Crystal record: AgFeF4 (Cmmm)

The starting structure is that of MnF2 (P4_2/mnm), with Mn replaced by equal parts of Ag and Fe in one ordered arrangement.

The geometry is from PBEsol (GPAW, 600 eV cutoff) under symmetry constraints. Single-point runs followed with the hybrid HSE03 (VASP). Values from local-orbital PBE+U (SIESTA; U = 4.5 eV on Fe 3d) follow a separate relaxation.

Computing times, on virtual CPUs of a shared server
Method | k-points | One run
PBEsol (GPAW) | 6×6×6 | 2.4 min on 8 CPUs
PBE+U (SIESTA) | 6×6×6 | not given
HSE03 (VASP) | 3×3×3 | not given
One run is the wall time to compute the 12-atom cell from scratch, at fixed geometry with those k-points, plus any analysis of its bands, orbitals and charges, which differs between methods.

The HSE03 k-mesh misses a band edge, which was reached by a step of 0.16 eV along the PBEsol bands. Bulk AgFeF4 was computed with one antiparallel order, which can lower its symmetry. At its relaxed geometry under PBEsol, the parallel order ends about 70 meV per magnetic atom higher, and no other order was tried.

{"space_group": "Cmmm (No. 65)", "abc_angstrom": [7.307, 7.402, 3.126], "angles": [90, 90, 90], "sites": [["F", "4g", 0.2582, 0, 0], ["F", "4j", 0, 0.1716, 0.5], ["Fe", "2a", 0, 0, 0], ["Ag", "2c", 0, 0.5, 0.5]]}

Property | PBEsol | HSE03 | PBE+U
Band gap (eV) | 0.36 | 1.97 | 1.56
Formation energy (eV/atom) | −1.669 | n/a | n/a
Volume per atom (Å³) | 14.09 | n/a | 15.18
Harmonic-mean hole mass (m_e) | 1.29 | n/a | 3.52

In PBEsol the gap is nearly direct; the valence edge is mainly Ag d and F p; the conduction edge is mainly Fe d. In Quantum ESPRESSO, PBEsol gives a band gap of 0.44 eV and a harmonic-mean hole mass of 1.41 m_e. mBJ in the program VASP has no result, as it failed a test of convergence.

At 0 K, PBEsol finds no imaginary vibration at the zone centre.